Relaxed structures: GeMoO5

A uniaxial stress strained GeMoO5 along [010]. Positive strain is tensile. Indices refer to the conventional cell of the ordered crystal (Pmn21). The atoms and the rest of the lattice relaxed, so that the only stress is the imposed one.

GeMoO5 (Pmn21), -1.5% uniaxial strain along [010], relaxed in PBEsol (VASP):
{"group": "Amm2", "cell": {"a": 3.63, "b": 3.717, "c": 12.555}, "sites": [["Ge", "2a", 0, 0, 0.8536], ["Mo", "2a", 0, 0, 0.1456], ["O", "2a", 0, 0, 0.0038], ["O", "2a", 0, 0, 0.3132], ["O", "2a", 0, 0, 0.6792], ["O", "2b", 0.5, 0, 0.1538], ["O", "2b", 0.5, 0, 0.8508]]}

GeMoO5 (Pmn21), +1.5% uniaxial strain along [010], relaxed in PBEsol (VASP):
{"group": "Pmn2_1", "cell": {"a": 3.702, "b": 3.741, "c": 12.498}, "sites": [["Ge", "2a", 0, 0.0051, 0.146], ["Mo", "2a", 0, 0.0439, 0.854], ["O", "2a", 0, 0.0019, 0.6875], ["O", "2a", 0, 0.0081, 0.9962], ["O", "2a", 0, 0.5027, 0.1473], ["O", "2a", 0, 0.5165, 0.8501], ["O", "2a", 0, 0.9911, 0.3188]]}

GeMoO5 (Pmn21), +3% uniaxial strain along [010], relaxed in PBEsol (VASP):
{"group": "Pmn2_1", "cell": {"a": 3.693, "b": 3.796, "c": 12.469}, "sites": [["Ge", "2a", 0, 0.011, 0.1458], ["Mo", "2a", 0, 0.0594, 0.8538], ["O", "2a", 0, 0.0023, 0.6881], ["O", "2a", 0, 0.0111, 0.996], ["O", "2a", 0, 0.5051, 0.1465], ["O", "2a", 0, 0.5199, 0.851], ["O", "2a", 0, 0.991, 0.3187]]}

GeMoO5 (Pmn21), +3% uniaxial strain along [010], other dimensions held, relaxed in PBEsol (VASP):
{"group": "Pmn2_1", "cell": {"a": 3.71, "b": 3.796, "c": 12.531}, "sites": [["Ge", "2a", 0, 0.0092, 0.1457], ["Mo", "2a", 0, 0.057, 0.8539], ["O", "2a", 0, 0.0022, 0.6885], ["O", "2a", 0, 0.0103, 0.9957], ["O", "2a", 0, 0.5043, 0.1462], ["O", "2a", 0, 0.5182, 0.8509], ["O", "2a", 0, 0.9909, 0.3193]]}
